Relaxed structures: Ni8AgCu4Sn3

In Ni8AgCu4Sn3, one Sn atom in 6 (site 1 of 2) was replaced by Ge, Cd or In. All runs used one cell of 32 atoms, in which the atoms and the lattice relaxed.

Ni8AgCu4Sn3 (Pmmm), relaxed in r2SCAN:
{"group": "Pmmm", "cell": {"a": 3.836, "b": 6.953, "c": 7.654}, "sites": [["Ag", "1b", 0.5, 0, 0], ["Cu", "1f", 0.5, 0.5, 0], ["Cu", "1h", 0.5, 0.5, 0.5], ["Cu", "2q", 0, 0, 0.2411], ["Ni", "2m", 0, 0.2538, 0], ["Ni", "2n", 0, 0.2473, 0.5], ["Ni", "4v", 0.5, 0.2509, 0.251], ["Sn", "1d", 0.5, 0, 0.5], ["Sn", "2r", 0, 0.5, 0.2502]]}

Ni8AgCu4Sn3 (Pmmm), relaxed in PBEsol:
{"group": "Pmmm", "cell": {"a": 3.811, "b": 6.956, "c": 7.609}, "sites": [["Ag", "1b", 0.5, 0, 0], ["Cu", "1f", 0.5, 0.5, 0], ["Cu", "1h", 0.5, 0.5, 0.5], ["Cu", "2q", 0, 0, 0.2411], ["Ni", "2m", 0, 0.253, 0], ["Ni", "2n", 0, 0.2474, 0.5], ["Ni", "4v", 0.5, 0.2505, 0.2505], ["Sn", "1d", 0.5, 0, 0.5], ["Sn", "2r", 0, 0.5, 0.2501]]}

Ni8AgCu4Sn3 (Pmmm), relaxed in r2SCAN+rVV10:
{"group": "Pmmm", "cell": {"a": 3.82, "b": 6.928, "c": 7.621}, "sites": [["Ag", "1b", 0.5, 0, 0], ["Cu", "1f", 0.5, 0.5, 0], ["Cu", "1h", 0.5, 0.5, 0.5], ["Cu", "2q", 0, 0, 0.2413], ["Ni", "2m", 0, 0.2534, 0], ["Ni", "2n", 0, 0.2473, 0.5], ["Ni", "4v", 0.5, 0.2507, 0.2507], ["Sn", "1d", 0.5, 0, 0.5], ["Sn", "2r", 0, 0.5, 0.2501]]}

Ge substituting for Sn (site 1 of 2) in Ni8AgCu4Sn3 (Pmmm), 1 in 6, relaxed in r2SCAN:
{"group": "Fmm2", "cell": {"a": 7.648, "b": 13.768, "c": 15.282}, "sites": [["Ag", "8b", 0.25, 0.25, 0.2483], ["Cu", "8c", 0, 0.2461, 0.629], ["Cu", "8c", 0, 0.2489, 0.3701], ["Cu", "8d", 0.2487, 0, 0.0001], ["Cu", "8d", 0.2491, 0, 0.25], ["Ge", "4a", 0, 0, 0.1249], ["Ni", "8c", 0, 0.1191, 0.2443], ["Ni", "8c", 0, 0.1224, 0.7509], ["Ni", "8c", 0, 0.1225, 0.0047], ["Ni", "8c", 0, 0.1253, 0.5001], ["Ni", "16e", 0.2391, 0.1192, 0.1246], ["Ni", "16e", 0.2493, 0.1254, 0.8756], ["Sn", "4a", 0, 0, 0.3743], ["Sn", "4a", 0, 0, 0.6254], ["Sn", "4a", 0, 0, 0.8759], ["Sn", "8b", 0.25, 0.25, 0.0017]]}

Ge substituting for Sn (site 1 of 2) in Ni8AgCu4Sn3 (Pmmm), 1 in 6, relaxed in PBEsol:
{"group": "Fmm2", "cell": {"a": 7.599, "b": 13.779, "c": 15.19}, "sites": [["Ag", "8b", 0.25, 0.25, 0.2484], ["Cu", "8c", 0, 0.2464, 0.629], ["Cu", "8c", 0, 0.249, 0.3701], ["Cu", "8d", 0.2485, 0, 0.0003], ["Cu", "8d", 0.2488, 0, 0.2499], ["Ge", "4a", 0, 0, 0.1251], ["Ni", "8c", 0, 0.1197, 0.2448], ["Ni", "8c", 0, 0.1225, 0.0045], ["Ni", "8c", 0, 0.1228, 0.7507], ["Ni", "8c", 0, 0.1254, 0.5001], ["Ni", "16e", 0.2395, 0.1196, 0.1248], ["Ni", "16e", 0.2494, 0.1255, 0.8754], ["Sn", "4a", 0, 0, 0.3745], ["Sn", "4a", 0, 0, 0.6253], ["Sn", "4a", 0, 0, 0.8757], ["Sn", "8b", 0.25, 0.25, 0.0016]]}

Ge substituting for Sn (site 1 of 2) in Ni8AgCu4Sn3 (Pmmm), 1 in 6, relaxed in r2SCAN+rVV10:
{"group": "Fmm2", "cell": {"a": 7.615, "b": 13.723, "c": 15.214}, "sites": [["Ag", "8b", 0.25, 0.25, 0.2483], ["Cu", "8c", 0, 0.2461, 0.629], ["Cu", "8c", 0, 0.2489, 0.3702], ["Cu", "8d", 0.2486, 0, 0.0002], ["Cu", "8d", 0.249, 0, 0.25], ["Ge", "4a", 0, 0, 0.125], ["Ni", "8c", 0, 0.1194, 0.2445], ["Ni", "8c", 0, 0.1226, 0.0046], ["Ni", "8c", 0, 0.1226, 0.7508], ["Ni", "8c", 0, 0.1253, 0.5001], ["Ni", "16e", 0.2393, 0.1194, 0.1247], ["Ni", "16e", 0.2494, 0.1254, 0.8755], ["Sn", "4a", 0, 0, 0.3744], ["Sn", "4a", 0, 0, 0.6254], ["Sn", "4a", 0, 0, 0.8758], ["Sn", "8b", 0.25, 0.25, 0.0017]]}

Cd substituting for Sn (site 1 of 2) in Ni8AgCu4Sn3 (Pmmm), 1 in 6, relaxed in r2SCAN:
{"group": "Fmm2", "cell": {"a": 7.677, "b": 13.857, "c": 15.322}, "sites": [["Ag", "8b", 0.25, 0.25, 0.2503], ["Cd", "4a", 0, 0, 0.1245], ["Cu", "8c", 0, 0.2477, 0.1295], ["Cu", "8c", 0, 0.2498, 0.8705], ["Cu", "8d", 0.2479, 0, 0.2488], ["Cu", "8d", 0.2479, 0, 0.0013], ["Ni", "8c", 0, 0.1229, 0.75], ["Ni", "8c", 0, 0.1242, 0.2512], ["Ni", "8c", 0, 0.1262, 0.4994], ["Ni", "8c", 0, 0.1278, 0.999], ["Ni", "16e", 0.2468, 0.1259, 0.6249], ["Ni", "16e", 0.2498, 0.1241, 0.3753], ["Sn", "4a", 0, 0, 0.3749], ["Sn", "4a", 0, 0, 0.6245], ["Sn", "4a", 0, 0, 0.8756], ["Sn", "8b", 0.25, 0.25, 0.4999]]}

Cd substituting for Sn (site 1 of 2) in Ni8AgCu4Sn3 (Pmmm), 1 in 6, relaxed in PBEsol:
{"group": "Fmm2", "cell": {"a": 7.625, "b": 13.871, "c": 15.225}, "sites": [["Ag", "8b", 0.25, 0.25, 0.2503], ["Cd", "4a", 0, 0, 0.1246], ["Cu", "8c", 0, 0.248, 0.1295], ["Cu", "8c", 0, 0.2498, 0.8705], ["Cu", "8d", 0.2478, 0, 0.0013], ["Cu", "8d", 0.2478, 0, 0.2488], ["Ni", "8c", 0, 0.1233, 0.75], ["Ni", "8c", 0, 0.1245, 0.251], ["Ni", "8c", 0, 0.1262, 0.4995], ["Ni", "8c", 0, 0.1276, 0.9992], ["Ni", "16e", 0.2473, 0.126, 0.625], ["Ni", "16e", 0.2498, 0.1244, 0.3751], ["Sn", "4a", 0, 0, 0.3749], ["Sn", "4a", 0, 0, 0.6246], ["Sn", "4a", 0, 0, 0.8755], ["Sn", "8b", 0.25, 0.25, 0.4999]]}

Cd substituting for Sn (site 1 of 2) in Ni8AgCu4Sn3 (Pmmm), 1 in 6, relaxed in r2SCAN+rVV10:
{"group": "Fmm2", "cell": {"a": 7.643, "b": 13.814, "c": 15.249}, "sites": [["Ag", "8b", 0.25, 0.25, 0.2497], ["Cd", "4a", 0, 0, 0.8755], ["Cu", "8c", 0, 0.2478, 0.8706], ["Cu", "8c", 0, 0.2499, 0.1295], ["Cu", "8d", 0.2479, 0, 0.7511], ["Cu", "8d", 0.2479, 0, 0.9987], ["Ni", "8c", 0, 0.1231, 0.2499], ["Ni", "8c", 0, 0.1243, 0.749], ["Ni", "8c", 0, 0.1262, 0.5006], ["Ni", "8c", 0, 0.1277, 0.0009], ["Ni", "16e", 0.247, 0.1259, 0.375], ["Ni", "16e", 0.2498, 0.1242, 0.6248], ["Sn", "4a", 0, 0, 0.1244], ["Sn", "4a", 0, 0, 0.3754], ["Sn", "4a", 0, 0, 0.6252], ["Sn", "8b", 0.25, 0.25, 0.0001]]}

In substituting for Sn (site 1 of 2) in Ni8AgCu4Sn3 (Pmmm), 1 in 6, relaxed in r2SCAN:
{"group": "Fmm2", "cell": {"a": 7.669, "b": 13.889, "c": 15.327}, "sites": [["Ag", "8b", 0.25, 0.25, 0.2502], ["Cu", "8c", 0, 0.2482, 0.1295], ["Cu", "8c", 0, 0.2499, 0.8705], ["Cu", "8d", 0.249, 0, 0.2494], ["Cu", "8d", 0.2491, 0, 0.0006], ["In", "4a", 0, 0, 0.1246], ["Ni", "8c", 0, 0.1231, 0.75], ["Ni", "8c", 0, 0.1237, 0.2509], ["Ni", "8c", 0, 0.1264, 0.4997], ["Ni", "8c", 0, 0.1272, 0.9991], ["Ni", "16e", 0.2476, 0.1255, 0.6247], ["Ni", "16e", 0.2499, 0.1244, 0.3754], ["Sn", "4a", 0, 0, 0.375], ["Sn", "4a", 0, 0, 0.6247], ["Sn", "4a", 0, 0, 0.8753], ["Sn", "8b", 0.25, 0.25, 0.4999]]}

In substituting for Sn (site 1 of 2) in Ni8AgCu4Sn3 (Pmmm), 1 in 6, relaxed in PBEsol:
{"group": "Fmm2", "cell": {"a": 7.617, "b": 13.909, "c": 15.226}, "sites": [["Ag", "8b", 0.25, 0.25, 0.2498], ["Cu", "8c", 0, 0.2485, 0.8705], ["Cu", "8c", 0, 0.2499, 0.1295], ["Cu", "8d", 0.2491, 0, 0.7506], ["Cu", "8d", 0.2491, 0, 0.9994], ["In", "4a", 0, 0, 0.8753], ["Ni", "8c", 0, 0.1235, 0.25], ["Ni", "8c", 0, 0.1241, 0.7492], ["Ni", "8c", 0, 0.1263, 0.5003], ["Ni", "8c", 0, 0.1271, 0.0008], ["Ni", "16e", 0.2479, 0.1256, 0.3751], ["Ni", "16e", 0.2499, 0.1246, 0.6248], ["Sn", "4a", 0, 0, 0.1248], ["Sn", "4a", 0, 0, 0.3752], ["Sn", "4a", 0, 0, 0.625], ["Sn", "8b", 0.25, 0.25, 0.0001]]}

In substituting for Sn (site 1 of 2) in Ni8AgCu4Sn3 (Pmmm), 1 in 6, relaxed in r2SCAN+rVV10:
{"group": "Fmm2", "cell": {"a": 7.637, "b": 13.842, "c": 15.257}, "sites": [["Ag", "8b", 0.25, 0.25, 0.2498], ["Cu", "8c", 0, 0.2483, 0.8706], ["Cu", "8c", 0, 0.2499, 0.1294], ["Cu", "8d", 0.2491, 0, 0.7506], ["Cu", "8d", 0.2491, 0, 0.9994], ["In", "4a", 0, 0, 0.8754], ["Ni", "8c", 0, 0.1233, 0.25], ["Ni", "8c", 0, 0.1239, 0.7492], ["Ni", "8c", 0, 0.1263, 0.5003], ["Ni", "8c", 0, 0.1271, 0.0008], ["Ni", "16e", 0.2478, 0.1255, 0.3752], ["Ni", "16e", 0.2499, 0.1245, 0.6247], ["Sn", "4a", 0, 0, 0.1247], ["Sn", "4a", 0, 0, 0.3753], ["Sn", "4a", 0, 0, 0.625], ["Sn", "8b", 0.25, 0.25, 0.0001]]}
